Relaxed structures: ZrNi2

In ZrNi2, every Zr atom was replaced by La or Hf. Each began in the structure of ZrNi2, and the atoms and the lattice relaxed within its symmetry.

LaNi2 (Fd-3m), relaxed in PBE (VASP):
{"group": "Fd-3m", "origin": 2, "cell": {"a": 7.375}, "sites": [["La", "8b", 0.125, 0.125, 0.625], ["Ni", "16c", 0, 0, 0]]}

LaNi2 (Fd-3m), held on the lattice of ZrNi2, spin-polarized, relaxed in PBE (VASP):
{"group": "Fd-3m", "origin": 2, "cell": {"a": 6.97}, "sites": [["La", "8b", 0.125, 0.125, 0.625], ["Ni", "16c", 0, 0, 0]]}
